Crystal record: CaTi2CrO7 (P21/m)

The starting structure is that of PbTi3O7 (P21/m), with the Ti on one of its sites replaced by Cr, and Pb replaced by Ca.

Method
VASP relaxed the atoms and the lattice in PBE+U, with PBE PAW potentials (O, Ca_pv, Ti_pv, Cr_pv), a 520 eV cutoff, Gaussian smearing of 0.05 eV, U = 3.7 eV on Cr d and 4×6×2 k-points along the computed cell's own vectors. r2SCAN was run once at that geometry, with no U, from the same starting spins. Its potential for Cr has the 3p shell in the core. The spins are collinear and spin–orbit coupling is left out, so no moment has an orbital part. An atom's moment is the part within a sphere round it, so the atoms' moments needn't add up to the cell's. In a test, such moments on V to Ni lay typically 0.2 to 0.4 μB from measured ordered moments. In a test, a search of spin orders like the one below ended with antiparallel spins for three in four known antiferromagnets, and with parallel ones for seven in eight ferromagnets.

Computing times, on virtual CPUs of a shared server
Method | k-points | Work | Runs | Total CPU time
PBE+U (VASP) | 4×6×2 | 1 cell of 22 atoms, relaxed | 4 | 3 h
r2SCAN (VASP) | 4×6×2 | 1 cell of 22 atoms, fixed geometry | 1 | 1.7 h
A total includes any relaxation, mostly from another method's geometry, and further runs for band edges, spin states, other properties or references, whose cells and meshes can differ.

The PBE+U formation energy is against the pure elements, each relaxed by the same method but with no U on Cr. It includes the fitted corrections of Wang et al. (2021) that the Materials Project uses: −0.687 eV for each O and −1.999 eV for each Cr. In a test on known compounds, such values lay typically 0.05 eV per atom from measured enthalpies, and over 0.18 in one case of ten. It doesn't show whether the crystal is stable against other compounds.

Structure
The crystal is monoclinic (P21/m). Its 22-atom cell in fractional coordinates:
a, b, c = 6.617, 3.714, 10.861 Å; α, β, γ = 90°, 98.12°, 90°
O 0.4866 0.75 0.0747
O 0.5134 0.25 0.9253
O 0.7841 0.75 0.3959
O 0.2159 0.25 0.6041
O 0.3654 0.75 0.4791
O 0.6345 0.25 0.5209
O 0.8367 0.75 0.9282
O 0.1633 0.25 0.0718
O 0.9246 0.75 0.6515
O 0.0754 0.25 0.3485
O 0.5407 0.75 0.7119
O 0.4593 0.25 0.2881
O 0.2324 0.75 0.822
O 0.7676 0.25 0.178
Ca 0.981 0.75 0.1389
Ca 0.019 0.25 0.8611
Ti 0.5594 0.75 0.8939
Ti 0.4406 0.25 0.1061
Ti 0.2416 0.75 0.6568
Ti 0.7584 0.25 0.3432
Cr 0.6825 0.75 0.5657
Cr 0.3175 0.25 0.4343

Spin moments in μB, in the same order of atoms:
PBE+U: 0.00 0.00 −0.02 −0.02 −0.06 −0.06 0.00 0.00 −0.13 −0.13 −0.01 −0.01 −0.01 −0.01 0.00 0.00 0.01 0.01 0.04 0.04 2.16 2.16
r2SCAN: 0.00 0.00 −0.02 −0.02 −0.04 −0.04 0.00 0.00 −0.12 −0.12 0.01 0.01 −0.01 −0.01 0.00 0.00 0.01 0.01 0.04 0.04 2.09 2.09

Results
Property | Method and value
Net spin moment of the 22-atom cell | PBE+U gives 4.00 μB, r2SCAN gives 4.00 μB
Formation energy | PBE+U gives −3.098 eV/atom
Volume | PBE+U gives 12.01 Å³ per atom

In PBE+U the state given has parallel spins, and a gap at the computed k-points. Its spins started with sizes of 0.6 μB on Ti and 4 μB on Cr. The crystal was first relaxed from a start with parallel spins, and one other pattern of signs was then tried at that geometry. The first state is the one given. The other had antiparallel spins that cancel, and lay 8 meV per atom of Cr above it. So small a difference leaves the true order open. The relaxation kept the symmetry of the atoms and their starting spins. Any distortions of under 0.02 Å were then averaged out.